Relaxed structures: ScN

A uniaxial stress strained ScN along [001]. Positive strain is tensile. The atoms and the rest of the lattice relaxed, so that the only stress is the imposed one.

ScN (Fm-3m), -1% uniaxial strain along [001], relaxed in r2SCAN (our DFT code):
{"group": "I4/mmm", "cell": {"a": 3.187, "c": 4.453}, "sites": [["N", "2b", 0, 0, 0.5], ["Sc", "2a", 0, 0, 0]]}

ScN (Fm-3m), -1% uniaxial strain along [001], relaxed in PBEsol (our DFT code):
{"group": "I4/mmm", "cell": {"a": 3.165, "c": 4.421}, "sites": [["N", "2b", 0, 0, 0.5], ["Sc", "2a", 0, 0, 0]]}

ScN (Fm-3m), -1% uniaxial strain along [001], relaxed in PBE (GPAW):
{"group": "I4/mmm", "cell": {"a": 3.193, "c": 4.461}, "sites": [["N", "2b", 0, 0, 0.5], ["Sc", "2a", 0, 0, 0]]}

ScN (Fm-3m), +1% uniaxial strain along [001], relaxed in r2SCAN (our DFT code):
{"group": "I4/mmm", "cell": {"a": 3.174, "c": 4.543}, "sites": [["N", "2b", 0, 0, 0.5], ["Sc", "2a", 0, 0, 0]]}

ScN (Fm-3m), +2% uniaxial strain along [001], relaxed in r2SCAN (our DFT code):
{"group": "I4/mmm", "cell": {"a": 3.168, "c": 4.588}, "sites": [["N", "2b", 0, 0, 0.5], ["Sc", "2a", 0, 0, 0]]}

ScN (Fm-3m), +2% uniaxial strain along [001], relaxed in PBEsol (our DFT code):
{"group": "I4/mmm", "cell": {"a": 3.146, "c": 4.555}, "sites": [["N", "2b", 0, 0, 0.5], ["Sc", "2a", 0, 0, 0]]}

ScN (Fm-3m), +2% uniaxial strain along [001], other dimensions held, relaxed in r2SCAN (our DFT code):
{"group": "I4/mmm", "cell": {"a": 3.181, "c": 4.588}, "sites": [["N", "2b", 0, 0, 0.5], ["Sc", "2a", 0, 0, 0]]}

ScN (Fm-3m), +2% uniaxial strain along [001], other dimensions held, relaxed in PBEsol (our DFT code):
{"group": "I4/mmm", "cell": {"a": 3.158, "c": 4.555}, "sites": [["N", "2b", 0, 0, 0.5], ["Sc", "2a", 0, 0, 0]]}

ScN (Fm-3m), +2% uniaxial strain along [001], other dimensions held, relaxed in PBE (GPAW):
{"group": "I4/mmm", "cell": {"a": 3.186, "c": 4.596}, "sites": [["N", "2b", 0, 0, 0.5], ["Sc", "2a", 0, 0, 0]]}
